Relaxed structures: Ti4Pt3

One point defect at a time was put into Ti4Pt3: Ti vacancy (site 2 of 3); H interstitial. The perfect cell has 28 atoms. Its lattice was held, and the atoms relaxed.

Ti4Pt3 (R-3), relaxed in r2SCAN:
{"group": "R-3", "cell": {"a": 12.034, "c": 5.307}, "sites": [["Pt", "18f", 0.0397, 0.2435, 0.7353], ["Ti", "3a", 0, 0, 0], ["Ti", "3b", 0, 0, 0.5], ["Ti", "18f", 0.0416, 0.2278, 0.2346]]}

Ti4Pt3 (R-3), relaxed in PBEsol:
{"group": "R-3", "cell": {"a": 11.92, "c": 5.29}, "sites": [["Pt", "18f", 0.042, 0.2449, 0.7289], ["Ti", "3a", 0, 0, 0], ["Ti", "3b", 0, 0, 0.5], ["Ti", "18f", 0.0434, 0.2286, 0.2284]]}

A neutral Ti vacancy (site 2 of 3) in Ti4Pt3 (R-3), 28-atom cell, relaxed in r2SCAN:
{"group": "R-3", "cell": {"a": 12.034, "c": 10.614}, "sites": [["Pt", "18f", 0.0365, 0.2417, 0.8757], ["Pt", "18f", 0.0384, 0.2467, 0.3762], ["Ti", "3a", 0, 0, 0], ["Ti", "6c", 0, 0, 0.2462], ["Ti", "18f", 0.0372, 0.2173, 0.6185], ["Ti", "18f", 0.0382, 0.2255, 0.1249]]}

A neutral Ti vacancy (site 2 of 3) in Ti4Pt3 (R-3), 28-atom cell, relaxed in PBEsol:
{"group": "R-3", "cell": {"a": 11.92, "c": 10.579}, "sites": [["Pt", "18f", 0.0387, 0.2428, 0.8779], ["Pt", "18f", 0.0404, 0.25, 0.3782], ["Ti", "3a", 0, 0, 0], ["Ti", "6c", 0, 0, 0.2462], ["Ti", "18f", 0.0388, 0.217, 0.6199], ["Ti", "18f", 0.0399, 0.2263, 0.1273]]}

A neutral H interstitial in Ti4Pt3 (R-3), 28-atom cell, relaxed in r2SCAN (doubtful: a reported test of magnetic order or of stability may not show what is said of it):
29
Lattice="6.0168 3.4738 -3.5381 -6.0168 3.4738 -3.5381 0 6.9476 3.5381" pbc="T T T"
Ti -0.007 6.919 -7.021
Ti 0.002 6.915 -4.344
Pt 1.641 4.681 -3.343
Pt -2.762 6.589 -3.333
Pt 1.071 9.45 -3.336
Ti -1.031 4.454 -2.884
Ti 2.578 7.25 -2.842
Ti -1.644 9.023 -2.834
H 4.713 6.776 -2.627
Ti -5.446 6.019 -2.451
Ti 3.506 2.563 -2.429
Ti 1.964 12.127 -2.443
Pt -3.606 4.315 -1.856
Pt 4.026 5.019 -1.853
Ti -0.033 6.894 -1.909
Pt -0.442 11.341 -1.875
Pt 0.809 2.428 -1.55
Pt -4.302 8.437 -1.545
Pt 3.452 9.863 -1.524
Ti -1.741 1.921 -0.928
Ti 5.145 7.899 -0.896
Ti -3.466 10.874 -0.905
Ti 1.543 4.857 -0.733
Ti -2.575 6.597 -0.712
Ti 0.985 9.271 -0.728
Pt -1.023 4.614 -0.371
Pt 2.463 7.191 -0.309
Pt -1.507 8.935 -0.316
Ti -0.02 6.9 0.952

A neutral H interstitial in Ti4Pt3 (R-3), 28-atom cell, relaxed in PBEsol (doubtful: a reported test of magnetic order or of stability may not show what is said of it):
29
Lattice="5.9599 3.4409 -3.5264 -5.9599 3.4409 -3.5264 0 6.8819 3.5264" pbc="T T T"
Ti -0.008 6.851 -6.981
Ti 0.005 6.85 -4.347
Pt 1.639 4.639 -3.349
Pt -2.73 6.52 -3.348
Pt 1.056 9.367 -3.345
Ti -1.017 4.423 -2.841
Ti 2.548 7.179 -2.809
Ti -1.616 8.943 -2.795
H 4.614 6.63 -2.617
Ti 3.494 2.524 -2.452
Ti -5.404 5.951 -2.472
Ti 1.954 12.037 -2.46
Ti -0.03 6.84 -1.881
Pt -3.546 4.282 -1.831
Pt 3.971 4.995 -1.809
Pt -0.439 11.214 -1.841
Pt 0.767 2.411 -1.582
Pt -4.249 8.385 -1.575
Pt 3.435 9.738 -1.56
Ti -1.765 1.905 -0.927
Ti 5.123 7.788 -0.904
Ti -3.416 10.815 -0.913
Ti 1.498 4.797 -0.749
Ti -2.55 6.573 -0.737
Ti 1.003 9.168 -0.745
Pt -1.041 4.588 -0.311
Pt 2.454 7.095 -0.257
Pt -1.476 8.882 -0.259
Ti -0.021 6.84 0.943
